Tetragonal SrCo2N2 from first principles

The starting structure is a calculated one from the Open Quantum Materials Database.

How was it computed?
The geometry is from r2SCAN (our DFT code, 500 eV cutoff) under symmetry constraints. Values from the hybrid HSE06 (our DFT code), PBEsol (our DFT code) and the machine-learned potential PET-OMat-S follow a separate relaxation.

Computing times, on virtual CPUs of a shared Intel Xeon server
Method | k-points | One run
r2SCAN (our DFT code) | 6×6×6 | 49 s on 1 CPU
r2SCAN (VASP) | 6×6×6 | not given
PBEsol (our DFT code) | 6×6×6 | 52 s on 1 CPU
r2SCAN+rVV10 (our DFT code) | 6×6×6 | 40 s on 1 CPU
HSE06 (our DFT code) | 3×3×3 | 54 s on 1 CPU
HSEsol (our DFT code) | 3×3×3 | 54 s on 1 CPU
PET-OMat-S | n/a | under 1 s on 1 CPU
PBEsol+DMFT (w2dynamics) | 8×8×8 | not given
One run is the wall time to compute the 10-atom cell from scratch, at fixed geometry with those k-points, plus any analysis of its bands, orbitals and charges, which differs between methods. Semilocal runs correct the energies, forces and stresses of HSE06 (our DFT code) and HSEsol (our DFT code) for a coarse k-mesh, and a single run's time leaves them out. DMFT's k-points and times are for primitive cells, which can have fewer atoms, and one run covers its bands and all the iterations of its loop.

The properties listed below are for a state with no moment on Co.

Where are the atoms?
The crystal is tetragonal (I4/mcm). Its primitive cell in POSCAR format:
SrCo2N2
1.0
-3 3 4.1557
3 -3 4.1557
3 3 -4.1557
N Co Sr
4 4 2
Direct
0.336 0.836 0.172
0.664 0.164 0.828
0.836 0.664 0.5
0.164 0.336 0.5
0.1325 0.6325 0.7651
0.8675 0.3675 0.2349
0.6325 0.8675 0.5
0.3675 0.1325 0.5
0.75 0.75 0
0.25 0.25 0

What does the calculation predict?
Property | r2SCAN | HSE06 | PBEsol | PET-OMat-S
Formation energy (eV/atom) | −0.357 | −0.003 | −0.454 | −0.405
Volume per atom (Å³) | 14.96 | 14.78 | 14.72 | 15.45

It has no band gap in r2SCAN. It has none in HSE06 or HSEsol either. Local-orbital WC in the program SIESTA disagrees on the formation energy, giving −0.600 eV/atom. Dynamical mean-field theory (PBEsol+DMFT in w2dynamics; U = 8.1 eV and J = 0.88 eV on Co d; a static U of 6 eV on N p) describes the paramagnet at 600 K. Such results depend on U and J, and some true Mott insulators stay metals. The paramagnet is a Fermi liquid. It has a mass enhancement of 1.3 and no large unscreened d moment.

What is known of its stability?
At 0 K, r2SCAN finds it unstable against strain.